Relaxed structures: GeSiCSn

In GeSiCSn, one Si atom in 7 was replaced by B, Ga or In. All runs used one cell of 28 atoms, in which the atoms and the lattice relaxed.

B substituting for Si in GeSiCSn (R3m), 1 in 7, relaxed in PBEsol (GPAW):
{"group": "R3", "cell": {"a": 9.728, "c": 18.33}, "sites": [["B", "3a", 0, 0, 0.0347], ["C", "3a", 0, 0, 0.9469], ["C", "9b", 0.0466, 0.8082, 0.6031], ["C", "9b", 0.1431, 0.4288, 0.9373], ["Ge", "3a", 0, 0, 0.4243], ["Ge", "9b", 0.041, 0.8305, 0.0852], ["Ge", "9b", 0.1444, 0.4272, 0.4245], ["Si", "9b", 0.0503, 0.8069, 0.7059], ["Si", "9b", 0.1448, 0.4238, 0.0398], ["Sn", "3a", 0, 0, 0.566], ["Sn", "9b", 0.0475, 0.8111, 0.2292], ["Sn", "9b", 0.1457, 0.4326, 0.5676]]}

Ga substituting for Si in GeSiCSn (R3m), 1 in 7, relaxed in PBEsol (GPAW):
{"group": "R3", "cell": {"a": 9.831, "c": 18.575}, "sites": [["C", "3a", 0, 0, 0.7844], ["C", "9b", 0.0487, 0.2385, 0.4442], ["C", "9b", 0.1434, 0.7152, 0.7763], ["Ga", "3a", 0, 0, 0.6754], ["Ge", "3a", 0, 0, 0.291], ["Ge", "9b", 0.0464, 0.2391, 0.958], ["Ge", "9b", 0.1406, 0.7157, 0.2893], ["Si", "9b", 0.0481, 0.238, 0.3425], ["Si", "9b", 0.1417, 0.7132, 0.6747], ["Sn", "3a", 0, 0, 0.1482], ["Sn", "9b", 0.0475, 0.2373, 0.8165], ["Sn", "9b", 0.1422, 0.7153, 0.1487]]}

In substituting for Si in GeSiCSn (R3m), 1 in 7, relaxed in PBEsol (GPAW):
{"group": "R3", "cell": {"a": 9.876, "c": 18.67}, "sites": [["C", "3a", 0, 0, 0.7898], ["C", "9b", 0.0492, 0.2389, 0.4446], ["C", "9b", 0.144, 0.7158, 0.7758], ["Ge", "3a", 0, 0, 0.2918], ["Ge", "9b", 0.0448, 0.2388, 0.9587], ["Ge", "9b", 0.1296, 0.7195, 0.2868], ["In", "3a", 0, 0, 0.6728], ["Si", "9b", 0.0455, 0.2363, 0.3433], ["Si", "9b", 0.1424, 0.7117, 0.6746], ["Sn", "3a", 0, 0, 0.1481], ["Sn", "9b", 0.0479, 0.2381, 0.8177], ["Sn", "9b", 0.1414, 0.7158, 0.1477]]}
